Y2InGa (Amm2)

This crystal was built from Y2InSn (Amm2) by replacing Sn by Ga.

How was it computed?
r2SCAN: meta-GGA DFT (our DFT code), gave the structure
PBEsol: plane-wave DFT (our DFT code), relaxed for itself

Computing times, on virtual CPUs of a shared AMD EPYC server
Method | k-points | One run
r2SCAN (our DFT code) | 9×9×9 | 84 s on 1 CPU
PBEsol (our DFT code) | 9×9×9 | 45 s on 1 CPU
r2SCAN+rVV10 (VASP) | 9×9×9 | not given
MS1 (VASP) | 9×9×9 | not given
HSE06 (our DFT code) | 7×7×7 | 62 s on 4 CPUs
N12-SX (VASP) | 8×8×8 | not given
One run is the wall time to compute the 4-atom cell from scratch, at fixed geometry with those k-points, plus any analysis of its bands, orbitals and charges, which differs between methods. N12-SX (VASP) takes its exact exchange from every second k-point along each axis.

The plasma energy is the unscreened one, from the bands' slopes on the Fermi surface, which was sampled on a fine grid of its own, and not on the k-mesh. It is not the plasmon's energy, which is shifted by transitions between bands. Among metals that have been measured, Drude fits to optical data mostly come within 10% of such values for simple and noble metals. They are up to about 40% lower for transition metals and their compounds, and lower still for strongly correlated ones. The mean over directions is a root mean square. The resistivity is only the part that phonons cause in a perfect, ordered crystal, by the Boltzmann equation with harmonic phonons and no thermal expansion. In tests, half of 74 compounds measured 1.1 to 2 times r2SCAN's value, or 1.2 to 2.1 times PBEsol's, in part from their defects. A quarter measured more, carbides often several times as much, and a few about a third less than was computed. The mean over directions is the inverse of the mean conductivity, and is near a polycrystal's value.

Where are the atoms?
data_Y2InGa
_symmetry_space_group_name_H-M 'Amm2'
_symmetry_Int_Tables_number 38
_cell_length_a 4.191
_cell_length_b 4.469
_cell_length_c 11.158
_cell_angle_alpha 90
_cell_angle_beta 90
_cell_angle_gamma 90
loop_
_atom_site_label
_atom_site_fract_x
_atom_site_fract_y
_atom_site_fract_z
Y1 0 0 0.9984
Y2 0.5 0 0.7208
In1 0 0 0.2847
Ga1 0.5 0 0.4459

What does the calculation predict?
Formation energy (eV/atom): r2SCAN gives −0.683, PBEsol gives −0.590
Volume per atom (Å³): r2SCAN gives 26.12, PBEsol gives 25.24
Resistivity from phonons at 300 K (mean over directions), in μΩ cm: r2SCAN gives 49.8, PBEsol gives 43.9
Drude plasma energy (mean over directions), in eV: r2SCAN gives 3.23, PBEsol gives 3.30

It has no band gap in r2SCAN, and the states at the Fermi level are mainly Y d. It has none in HSE06 or N12-SX either.

What is known of its stability?
At 0 K, r2SCAN finds no imaginary vibration in a supercell of 108 atoms.